Relaxed structures: ScIrCoIn

Films of ScIrCoIn with (110) faces were cut to different thicknesses. Each has the bulk's composition, and bare surfaces. The in-plane lattice was held at the bulk's, and all atoms relaxed.

ScIrCoIn (F-43m), relaxed in r2SCAN+rVV10:
{"group": "F-43m", "cell": {"a": 6.291}, "sites": [["Co", "4c", 0.25, 0.25, 0.25], ["In", "4b", 0, 0, 0.5], ["Ir", "4d", 0.25, 0.25, 0.75], ["Sc", "4a", 0, 0, 0]]}

The (110) surface of ScIrCoIn (F-43m), 4.4 Å film, spin-polarized, relaxed in r2SCAN:
8
Lattice="6.3121 0 0 0 4.4633 0 0 0 15.2193" pbc="T T F"
In 6.31 2.232 6.193
Sc 3.1 2.232 6.281
Ir 1.404 0 6.848
Co 4.967 0 6.798
Co 1.811 2.232 8.422
Ir 4.56 2.232 8.371
Sc 6.256 0 8.939
In 3.154 0 9.026

The (110) surface of ScIrCoIn (F-43m), 4.4 Å film, spin-polarized, relaxed in PBEsol:
8
Lattice="6.2739 0 0 0 4.4363 0 0 0 15.2193" pbc="T T F"
In 6.245 2.218 6.216
Sc 3.07 2.218 6.286
Ir 1.387 0 6.849
Co 4.984 0 6.925
Co 1.847 2.218 8.295
Ir 4.523 2.218 8.37
Sc 6.206 0 8.933
In 3.108 0 9.003

The (110) surface of ScIrCoIn (F-43m), 4.4 Å film, spin-polarized, relaxed in r2SCAN+rVV10:
8
Lattice="6.2908 0 0 0 4.4483 0 0 0 15.2193" pbc="T T F"
In 6.287 2.224 6.19
Sc 3.092 2.224 6.27
Co 4.947 0 6.802
Ir 1.402 0 6.851
Co 1.801 2.224 8.417
Ir 4.547 2.224 8.369
Sc 6.237 0 8.949
In 3.141 0 9.029

The (110) surface of ScIrCoIn (F-43m), 6.7 Å film, relaxed in r2SCAN:
12
Lattice="6.3121 0 0 0 4.4633 0 0 0 17.4386" pbc="T T F"
In 6.265 2.232 6.245
Sc 3.125 2.232 6.524
Ir 1.457 0 6.642
Co 4.904 0 6.721
Sc 0.011 0 8.719
In 3.166 0 8.719
Co 1.604 2.232 8.719
Ir 4.745 2.232 8.719
Co 4.904 0 10.717
Ir 1.457 0 10.797
Sc 3.125 2.232 10.914
In 6.265 2.232 11.193

The (110) surface of ScIrCoIn (F-43m), 6.7 Å film, relaxed in PBEsol:
12
Lattice="6.2739 0 0 0 4.4363 0 0 0 17.4386" pbc="T T F"
In 6.225 2.218 6.263
Sc 3.102 2.218 6.536
Ir 1.45 0 6.647
Co 4.872 0 6.741
Sc 0.015 0 8.719
In 3.143 0 8.719
Co 1.609 2.218 8.719
Ir 4.714 2.218 8.719
Co 4.872 0 10.698
Ir 1.45 0 10.791
Sc 3.102 2.218 10.902
In 6.225 2.218 11.175

The (110) surface of ScIrCoIn (F-43m), 6.7 Å film, relaxed in r2SCAN+rVV10:
12
Lattice="6.2908 0 0 0 4.4483 0 0 0 17.4386" pbc="T T F"
In 6.243 2.224 6.25
Sc 3.117 2.224 6.52
Ir 1.455 0 6.645
Co 4.882 0 6.724
Sc 0.012 0 8.719
In 3.155 0 8.719
Co 1.596 2.224 8.719
Ir 4.731 2.224 8.719
Co 4.882 0 10.715
Ir 1.455 0 10.794
Sc 3.117 2.224 10.919
In 6.243 2.224 11.188

The (110) surface of ScIrCoIn (F-43m), 8.9 Å film, relaxed in r2SCAN:
16
Lattice="6.3121 0 0 0 4.4633 0 0 0 19.6578" pbc="T T F"
In 6.252 2.232 6.148
Sc 3.087 2.232 6.459
Ir 1.376 0 6.674
Co 4.993 0 6.748
Co 1.574 2.232 8.609
Ir 4.775 2.232 8.595
In 3.165 0 8.704
Sc 0.027 0 8.851
Sc 3.184 2.232 10.807
Co 4.73 0 11.048
In 0.009 2.232 10.953
Ir 1.619 0 11.063
Co 1.837 2.232 12.91
Ir 4.532 2.232 12.983
Sc 6.243 0 13.199
In 3.095 0 13.51

The (110) surface of ScIrCoIn (F-43m), 8.9 Å film, relaxed in PBEsol:
16
Lattice="6.2739 0 0 0 4.4363 0 0 0 19.6578" pbc="T T F"
In 6.211 2.218 6.148
Sc 3.053 2.218 6.468
Ir 1.359 0 6.698
Co 4.977 0 6.787
Co 1.572 2.218 8.593
Ir 4.747 2.218 8.573
In 3.144 0 8.721
Sc 0.032 0 8.878
Sc 3.169 2.218 10.78
In 0.007 2.218 10.937
Ir 1.61 0 11.085
Co 4.709 0 11.065
Co 1.84 2.218 12.871
Ir 4.496 2.218 12.96
Sc 6.19 0 13.19
In 3.074 0 13.51

The (110) surface of ScIrCoIn (F-43m), 8.9 Å film, relaxed in r2SCAN+rVV10:
16
Lattice="6.2908 0 0 0 4.4483 0 0 0 19.6578" pbc="T T F"
In 6.23 2.224 6.154
Sc 3.079 2.224 6.456
Ir 1.374 0 6.682
Co 4.969 0 6.755
Co 1.568 2.224 8.613
Ir 4.76 2.224 8.596
In 3.154 0 8.711
Sc 0.028 0 8.855
Sc 3.174 2.224 10.803
In 0.009 2.224 10.947
Co 4.713 0 11.045
Ir 1.615 0 11.061
Co 1.824 2.224 12.903
Ir 4.52 2.224 12.976
Sc 6.224 0 13.201
In 3.085 0 13.504
